Na5PO4Te (P4/nmm)

This crystal was derived from Ag5PO4Te (P4/nmm) by replacing Ag by Na.

Method
We optimised the atoms and lattice with plane-wave HSE06, keeping the symmetry. For comparison we relaxed it with r2SCAN and the hybrid HSEsol+SOC.

Computing times, on virtual CPUs of a shared AMD EPYC server
Method | k-points | One run
HSE06 | 3×3×3 | 60 s on 2 CPUs
r2SCAN | 3×3×3 | 44 s on 1 CPU
r2SCAN+D4 | 3×3×3 | 19 s on 1 CPU
HSEsol+SOC | 3×3×3 | 1.8 min on 12 CPUs
One run is the wall time to compute the 22-atom cell from scratch, at fixed geometry with those k-points, plus any analysis of its bands, orbitals and charges, which differs between methods. Semilocal runs correct the energies, forces and stresses of HSEsol+SOC for a coarse k-mesh, and a single run's time leaves them out.

The formation energy's elemental references include orthorhombic P. HSEsol is HSE06's screened hybrid on PBEsol in place of PBE.

Structure
The crystal is tetragonal (P4/nmm). Its primitive cell in extended XYZ format, in Å:
22
Lattice="7.2725 0 0 0 7.2725 0 0 0 7.9171" pbc="T T T"
O 3.636 2.363 7.04
O 0 1.274 0.877
O 1.274 0 7.04
O 2.363 3.636 0.877
O 3.636 4.91 7.04
O 0 5.999 0.877
O 5.999 0 7.04
O 4.91 3.636 0.877
P 0 0 0
P 3.636 3.636 0
Na 3.636 0 7.7
Na 0 3.636 0.217
Na 1.717 5.353 2.173
Na 1.92 5.556 5.744
Na 5.556 5.353 2.173
Na 5.353 5.556 5.744
Na 5.556 1.92 2.173
Na 5.353 1.717 5.744
Na 1.717 1.92 2.173
Na 1.92 1.717 5.744
Te 3.636 0 3.586
Te 0 3.636 4.331

Stability
At 0 K, PBEsol in a DFT program finds no imaginary vibration at the zone centre.

Properties
Band gap (eV): HSE06 gives 3.65, r2SCAN gives 3.25, HSEsol+SOC gives 3.47
Formation energy (eV/atom): HSE06 gives −1.905, r2SCAN gives −1.994
Volume per atom (Å³): HSE06 gives 19.03, r2SCAN gives 18.88, HSEsol+SOC gives 18.60
Harmonic-mean electron mass (m_e): r2SCAN gives 0.375, HSEsol+SOC gives 0.368

In HSE06 the gap is indirect.